Relaxed structures: SnSiO4

In SnSiO4, a fraction x of the Sn atoms was replaced by Ge. Every composition used one cell of 12 atoms with 2 of these sites, and the atoms and the lattice relaxed.

SnSiO4 (Pmn21), relaxed in PBEsol+D3(BJ) (SIESTA):
{"group": "Pmn2_1", "cell": {"a": 2.982, "b": 9.157, "c": 4.393}, "sites": [["O", "2a", 0, 0.2533, 0.7377], ["O", "2a", 0, 0.4577, 0.2804], ["O", "2a", 0, 0.8097, 0.6805], ["O", "2a", 0, 0.9759, 0.2952], ["Si", "2a", 0, 0.1073, 0.0011], ["Sn", "2a", 0, 0.6449, 0.0051]]}

SnGeSi2O8 (Pm), relaxed in PBEsol+D3(BJ) (SIESTA):
{"group": "Pm", "cell": {"a": 4.332, "b": 2.888, "c": 8.932, "beta": 90.07}, "sites": [["Ge", "1a", 0.0002, 0, 0.3544], ["O", "1a", 0.2712, 0, 0.5256], ["O", "1a", 0.3006, 0, 0.0312], ["O", "1a", 0.6855, 0, 0.2047], ["O", "1a", 0.738, 0, 0.7413], ["O", "1b", 0.1869, 0.5, 0.8084], ["O", "1b", 0.215, 0.5, 0.2624], ["O", "1b", 0.7982, 0.5, 0.98], ["O", "1b", 0.7989, 0.5, 0.4477], ["Si", "1a", 0.0022, 0, 0.8936], ["Si", "1b", 0.5003, 0.5, 0.1176], ["Sn", "1b", 0.5029, 0.5, 0.633]]}
